Relaxed structures: CdZn2O3

In CdZn2O3 at 5 GPa, every Cd atom was replaced by Ca or Cu. Each began in the structure of CdZn2O3, and the atoms and the lattice relaxed at 5 GPa within its symmetry.

CdZn2O3 (R3), at 5 GPa, relaxed in LAK (VASP):
{"group": "R3", "cell": {"a": 5.825, "c": 16.251}, "sites": [["Cd", "3a", 0, 0, 0.0111], ["Cd", "3a", 0, 0, 0.3221], ["O", "3a", 0, 0, 0.1465], ["O", "3a", 0, 0, 0.46], ["O", "3a", 0, 0, 0.7918], ["O", "9b", 0.0168, 0.3144, 0.6204], ["Zn", "3a", 0, 0, 0.6683], ["Zn", "9b", 0.0017, 0.3494, 0.1665]]}

CuZn2O3 (R3), at 5 GPa, spin-polarized, relaxed in LAK (VASP):
{"group": "R3", "cell": {"a": 5.549, "c": 15.953}, "sites": [["Cu", "3a", 0, 0, 0.6655], ["Cu", "3a", 0, 0, 0.998], ["O", "3a", 0, 0, 0.2097], ["O", "3a", 0, 0, 0.539], ["O", "3a", 0, 0, 0.8726], ["O", "9b", 0.0051, 0.3346, 0.708], ["Zn", "3a", 0, 0, 0.3333], ["Zn", "9b", 0.0019, 0.3346, 0.8324]]}
